Relaxed structures: MgGeN2

In MgGeN2, one Mg atom in 8 was replaced by Cu or In. All runs used one cell of 32 atoms, in which the atoms and the lattice relaxed.

Cu substituting for Mg in MgGeN2 (Pna21), 1 in 8, spin-polarized, relaxed in LDA (VASP):
32
Lattice="-5.4069 0.0016 -5.1078 5.445 0.0021 -5.1482 0.0187 -6.5649 -5.1257" pbc="T T T"
N 0.369 -5.863 -13.497
Mg -0.398 -4.089 -12.809
N 2.198 -5.616 -10.776
N -3.17 -5.638 -10.688
N -0.487 -4.193 -10.732
Mg 0.529 -2.437 -10.253
Ge 0.421 -5.731 -10.22
Ge -2.259 -4.088 -10.196
Ge 3.163 -4.121 -10.223
N 0.371 -5.865 -8.369
N 3.068 -4.002 -8.374
N -2.351 -3.978 -8.35
N 0.554 -2.342 -8.179
N -2.144 -0.943 -8.214
Mg -3.135 -5.758 -7.711
Mg 2.31 -5.782 -7.668
Mg -0.416 -4.098 -7.685
Ge 2.328 -2.47 -7.67
Ge -0.385 -0.824 -7.656
Ge -3.065 -2.439 -7.638
N -2.958 -2.553 -5.774
N 2.38 -2.582 -5.819
N -0.359 -0.687 -5.808
N 5.112 -0.698 -5.843
N -0.505 -4.236 -5.609
Mg 3.175 -0.806 -5.164
Ge 0.434 -5.754 -5.083
Mg 0.432 -2.459 -5.123
Cu -2.289 -0.803 -5.098
N -2.182 -0.955 -3.058
N 0.557 -2.344 -3.042
Ge -0.393 -0.827 -2.545

In substituting for Mg in MgGeN2 (Pna21), 1 in 8, relaxed in LDA (VASP):
32
Lattice="-5.5065 -0.0011 -5.2015 5.5003 -0.0002 -5.195 -0.0036 -6.6053 -5.1991" pbc="T T T"
N 0.332 -5.892 -13.699
Mg -0.472 -4.113 -12.992
N -3.351 -5.588 -10.965
N 2.197 -5.659 -10.858
N -0.554 -4.259 -10.899
Ge -2.338 -4.124 -10.359
Mg 0.443 -2.499 -10.386
Ge 0.408 -5.763 -10.348
Ge 3.155 -4.143 -10.345
N 0.322 -5.905 -8.491
N -2.419 -4.024 -8.5
N 3.089 -3.993 -8.487
N 0.551 -2.373 -8.295
N -2.19 -0.957 -8.308
Mg 2.285 -5.786 -7.846
Mg -0.474 -4.129 -7.788
Ge -3.163 -2.48 -7.806
Ge -0.393 -0.838 -7.799
Mg -3.239 -5.766 -7.748
Ge 2.325 -2.494 -7.722
N -3.134 -2.65 -5.935
N 2.414 -2.599 -5.869
N -0.274 -0.712 -5.926
N 5.181 -0.707 -5.872
N -0.567 -4.244 -5.695
Ge 0.383 -5.76 -5.163
Mg 0.471 -2.503 -5.191
In -2.312 -0.807 -5.166
Mg 3.217 -0.818 -5.211
N 0.547 -2.35 -3.105
N -2.211 -0.936 -2.976
Ge -0.382 -0.831 -2.533
